Relaxed structures: W2TiMoTe8

In W2TiMoTe8, every Te atom was replaced by S or Se. Each began in the structure of W2TiMoTe8, and the atoms and the lattice relaxed within its symmetry.

W2TiMoTe8 (P3m1), relaxed in rev-vdW-DF2 (Quantum ESPRESSO):
{"group": "P3m1", "cell": {"a": 3.585, "c": 28.033}, "sites": [["Mo", "1c", "2/3", "1/3", 0.1251], ["Te", "1a", 0, 0, 0.0609], ["Te", "1a", 0, 0, 0.1894], ["Te", "1a", 0, 0, 0.5603], ["Te", "1a", 0, 0, 0.6894], ["Te", "1c", "2/3", "1/3", 0.3094], ["Te", "1c", "2/3", "1/3", 0.4399], ["Te", "1c", "2/3", "1/3", 0.8108], ["Te", "1c", "2/3", "1/3", 0.9398], ["Ti", "1a", 0, 0, 0.3747], ["W", "1a", 0, 0, 0.8753], ["W", "1c", "2/3", "1/3", 0.6249]]}

W2TiMoS8 (P3m1), relaxed in r2SCAN+rVV10 (VASP):
{"group": "P3m1", "cell": {"a": 3.208, "c": 24.713}, "sites": [["Mo", "1c", "2/3", "1/3", 0.1254], ["S", "1a", 0, 0, 0.0629], ["S", "1a", 0, 0, 0.1879], ["S", "1a", 0, 0, 0.5618], ["S", "1a", 0, 0, 0.6873], ["S", "1c", "2/3", "1/3", 0.3129], ["S", "1c", "2/3", "1/3", 0.4366], ["S", "1c", "2/3", "1/3", 0.8125], ["S", "1c", "2/3", "1/3", 0.938], ["Ti", "1a", 0, 0, 0.3747], ["W", "1a", 0, 0, 0.8752], ["W", "1c", "2/3", "1/3", 0.6246]]}

W2TiMoS8 (P3m1), relaxed in rev-vdW-DF2 (Quantum ESPRESSO):
{"group": "P3m1", "cell": {"a": 3.204, "c": 24.537}, "sites": [["Mo", "1c", "2/3", "1/3", 0.1258], ["S", "1a", 0, 0, 0.0624], ["S", "1a", 0, 0, 0.1893], ["S", "1a", 0, 0, 0.5604], ["S", "1a", 0, 0, 0.688], ["S", "1c", "2/3", "1/3", 0.3119], ["S", "1c", "2/3", "1/3", 0.4373], ["S", "1c", "2/3", "1/3", 0.8115], ["S", "1c", "2/3", "1/3", 0.9392], ["Ti", "1a", 0, 0, 0.3746], ["W", "1a", 0, 0, 0.8753], ["W", "1c", "2/3", "1/3", 0.6242]]}

W2TiMoSe8 (P3m1), relaxed in rev-vdW-DF2 (Quantum ESPRESSO):
{"group": "P3m1", "cell": {"a": 3.34, "c": 25.965}, "sites": [["Mo", "1c", "2/3", "1/3", 0.1256], ["Se", "1a", 0, 0, 0.0617], ["Se", "1a", 0, 0, 0.1895], ["Se", "1a", 0, 0, 0.5601], ["Se", "1a", 0, 0, 0.6887], ["Se", "1c", "2/3", "1/3", 0.311], ["Se", "1c", "2/3", "1/3", 0.4382], ["Se", "1c", "2/3", "1/3", 0.8111], ["Se", "1c", "2/3", "1/3", 0.9397], ["Ti", "1a", 0, 0, 0.3746], ["W", "1a", 0, 0, 0.8754], ["W", "1c", "2/3", "1/3", 0.6244]]}
